Relaxed structures: SnSiO4

One point defect at a time was put into SnSiO4: O vacancy (site 2 of 4); O interstitial. The perfect cell has 24 atoms. Its lattice was held, and the atoms relaxed.

SnSiO4 (P21), relaxed in r2SCAN (VASP):
{"group": "P2_1", "cell": {"a": 5.321, "b": 4.244, "c": 7.736, "beta": 90.24}, "sites": [["O", "2a", 0.0332, 0.8004, 0.0709], ["O", "2a", 0.0739, 0.7615, 0.7107], ["O", "2a", 0.3688, 0.2502, 0.1416], ["O", "2a", 0.4606, 0.2565, 0.5972], ["Si", "2a", 0.0751, 0.1704, 0.1136], ["Sn", "2a", 0.4275, 0.761, 0.6509]]}

A neutral O vacancy (site 2 of 4) in SnSiO4 (P21), 24-atom cell, relaxed in r2SCAN (VASP) (doubtful: the result may have an error that comes from the set-up or the analysis):
23
Lattice="-5.3209 -4.244 -0.0109 5.3209 -4.244 0.0109 0.0171 4.244 7.7358" pbc="T T T"
O -0.378 -7.662 0.495
O 0.026 -3.411 0.607
Si -0.375 -4.947 0.901
Si -0.416 -0.755 0.897
O -1.954 -5.146 1.142
O -1.943 -1.214 1.132
O 0.436 -5.477 2.205
O 0.431 -0.983 2.256
Sn -3.019 -1.151 2.749
Sn 2.308 -1.034 2.775
O 2.406 -3.185 3.078
O -2.784 -3.204 3.281
O -2.313 -1.017 4.611
O 3.026 -1.127 4.651
Sn 3.064 -3.205 4.989
Sn -1.927 -3.198 5.156
O -0.437 0.987 5.605
O 1.568 -3.264 6.242
O 2.002 1.071 6.541
Si 0.149 -2.85 6.802
Si 0.481 1.4 6.865
O 0.05 -1.284 7.148
O 0.2 2.966 7.207

A neutral O interstitial in SnSiO4 (P21), 24-atom cell, relaxed in r2SCAN (VASP):
25
Lattice="-5.3209 -4.244 -0.0109 5.3209 -4.244 0.0109 0.0171 4.244 7.7358" pbc="T T T"
O -0.33 -7.651 0.437
O -0.215 -3.383 0.596
Si -0.547 -0.73 0.748
O 3.21 -5.312 1.004
Si -0.439 -4.951 0.952
O -2.004 -5.296 1.147
O 0.255 -1.096 2.102
O 0.352 -5.355 2.311
Sn -3.065 -1.126 2.666
Sn 2.105 -1.116 2.67
O -2.831 -3.243 3.116
O 2.494 -3.184 3.128
O -2.544 -1.096 4.601
O 1.659 -1.079 4.658
O 3.194 -1.093 4.869
Sn 3.011 -3.299 5.068
Sn -2.311 -3.169 5.058
O -0.415 -3.076 5.446
O -0.435 0.846 5.531
O 1.917 -3.233 6.661
O 1.933 1.113 6.672
Si 0.373 -2.785 6.829
Si 0.345 1.345 6.861
O 0.023 2.923 7.07
O 0.225 -1.243 7.287

A neutral O interstitial in SnSiO4 (P21), 24-atom cell, relaxed in PBEsol (VASP):
25
Lattice="-5.3309 -4.2362 -0.0027 5.3309 -4.2362 0.0027 0.0051 4.2362 7.8085" pbc="T T T"
O -0.329 -7.633 0.457
O -0.223 -3.358 0.598
Si -0.536 -0.749 0.757
O 3.22 -5.325 1.014
Si -0.429 -4.939 0.965
O -2.004 -5.287 1.162
O 0.272 -1.112 2.12
O 0.365 -5.333 2.335
Sn -3.057 -1.107 2.694
Sn 2.125 -1.103 2.691
O 2.545 -3.181 3.139
O -2.845 -3.239 3.171
O -2.587 -1.082 4.646
O 1.667 -1.162 4.685
O 3.187 -1.051 4.923
Sn 2.968 -3.265 5.108
Sn -2.325 -3.132 5.119
O -0.422 -3.058 5.503
O -0.482 0.831 5.576
O 1.913 -3.243 6.735
O 1.907 1.097 6.715
Si 0.36 -2.787 6.905
Si 0.309 1.332 6.908
O -0.001 2.928 7.118
O 0.223 -1.228 7.357
